Relaxed structures: Ge7C

In Ge7C, one C atom in 4 was replaced by N, O or As. All runs used one cell of 32 atoms, in which the atoms and the lattice relaxed.

N substituting for C in Ge7C (P-43m), 1 in 4, relaxed in PBE (GPAW):
{"group": "I-43m", "cell": {"a": 10.99}, "sites": [["C", "6b", 0, 0, 0.5], ["Ge", "8c", 0.1138, 0.1138, 0.8862], ["Ge", "24g", 0.0005, 0.2504, 0.2504], ["Ge", "24g", 0.112, 0.112, 0.3879], ["N", "2a", 0, 0, 0]]}

O substituting for C in Ge7C (P-43m), 1 in 4, relaxed in PBE (GPAW):
{"group": "R3m", "cell": {"a": 15.486, "c": 9.698}, "sites": [["C", "9b", 0.0018, 0.5009, 0.0042], ["Ge", "3a", 0, 0, 0.2502], ["Ge", "9b", 0.0774, 0.1547, 0.913], ["Ge", "9b", 0.0841, 0.1682, 0.6614], ["Ge", "9b", 0.1657, 0.0829, 0.3478], ["Ge", "9b", 0.1669, 0.3338, 0.5566], ["Ge", "9b", 0.1877, 0.0938, 0.5978], ["Ge", "18c", 0.0154, 0.2558, 0.2622], ["Ge", "18c", 0.0845, 0.4168, 0.6706], ["O", "3a", 0, 0, 0.928]]}

As substituting for C in Ge7C (P-43m), 1 in 4, relaxed in PBE (GPAW):
{"group": "I-43m", "cell": {"a": 11.125}, "sites": [["As", "2a", 0, 0, 0], ["C", "6b", 0, 0, 0.5], ["Ge", "8c", 0.1348, 0.1348, 0.8652], ["Ge", "24g", 0.0023, 0.2563, 0.2563], ["Ge", "24g", 0.1095, 0.1095, 0.3888]]}
